Relaxed structures: Pd2Ni2GeSi3

One point defect at a time was put into Pd2Ni2GeSi3: Si vacancy (site 3 of 3); Ge interstitial. The perfect cell has 32 atoms. Its lattice was held, and the atoms relaxed.

Pd2Ni2GeSi3 (Pm), relaxed in PBE:
{"group": "Pm", "cell": {"a": 5.568, "b": 3.38, "c": 5.988, "beta": 90.23}, "sites": [["Ge", "1b", 0.3129, 0.5, 0.9252], ["Ni", "1a", 0.9949, 0, 0.8032], ["Ni", "1b", 0.4997, 0.5, 0.3085], ["Pd", "1a", 0.5185, 0, 0.6783], ["Pd", "1b", 0.9859, 0.5, 0.194], ["Si", "1a", 0.1856, 0, 0.4311], ["Si", "1a", 0.673, 0, 0.0808], ["Si", "1b", 0.8295, 0.5, 0.5789]]}

A neutral Si vacancy (site 3 of 3) in Pd2Ni2GeSi3 (Pm), 32-atom cell, relaxed in PBE:
31
Lattice="-5.5557 0 -5.977 5.5796 0 -5.999 5.5676 -6.7605 -0.011" pbc="T T T"
Ni 2.833 -5.033 -10.154
Ni 2.693 -1.842 -10.05
Si 1.123 0 -9.451
Si 1.022 -3.447 -9.4
Si 4.637 -5.086 -8.523
Si -0.931 -1.674 -8.512
Si 4.591 -1.704 -8.54
Pd -2.693 0 -7.972
Pd 2.866 -3.448 -7.873
Pd 2.919 0 -7.923
Ni 0.102 0 -7.312
Ni -0.012 -3.385 -7.185
Ni 5.556 -3.375 -7.196
Ge 7.31 -5.064 -6.44
Ge 1.742 -1.697 -6.429
Ge 1.887 -5.197 -6.331
Ge -3.681 -1.564 -6.32
Si 3.775 -3.418 -5.513
Si -1.793 -3.342 -5.502
Si 3.768 0 -5.509
Pd 5.513 -1.701 -4.852
Pd -0.054 -5.059 -4.841
Pd 5.448 -5.103 -4.849
Pd -0.119 -1.658 -4.838
Ni 2.821 -1.728 -4.166
Ni 2.681 -4.919 -4.062
Si 1.017 0 -3.461
Si 1.01 -3.313 -3.412
Si 4.579 -5.057 -2.552
Pd 2.854 -3.313 -1.885
Ni -0.017 0 -1.188

A neutral Ge interstitial in Pd2Ni2GeSi3 (Pm), 32-atom cell, relaxed in PBE:
33
Lattice="-5.5557 0 -5.977 5.5796 0 -5.999 5.5676 -6.7605 -0.011" pbc="T T T"
Ni 2.718 -4.942 -10.17
Ni 2.803 -1.748 -10.15
Si 0.973 -3.335 -9.427
Si 0.937 0 -9.334
Si 4.519 -5.109 -8.546
Si -1.049 -1.651 -8.535
Pd 2.885 -3.33 -8.012
Pd 2.902 0 -7.988
Pd -2.762 0 -7.889
Ni 5.496 -3.487 -7.215
Ni -0.071 -3.274 -7.204
Ni -0.12 0 -7.198
Ge 7.293 -5.128 -6.553
Ge 1.725 -1.632 -6.542
Ge 1.688 -4.692 -6.398
Si 3.756 -3.413 -5.588
Si -1.811 -3.347 -5.577
Ni -4.025 0 -5.509
Si -1.786 0 -5.505
Si 3.54 0 -5.416
Pd 5.486 -5.102 -4.915
Pd -0.081 -1.658 -4.904
Pd -0.257 -5.034 -4.827
Pd 5.311 -1.726 -4.838
Ni 2.792 -5.012 -4.162
Ni 2.706 -1.819 -4.182
Si 1.295 0 -3.75
Si 0.962 -3.425 -3.439
Si 4.635 -4.921 -2.665
Si -0.933 -1.839 -2.654
Pd 2.873 -3.431 -2.024
Ge -0.035 0 -1.375
Ge 1.676 -2.068 -0.41
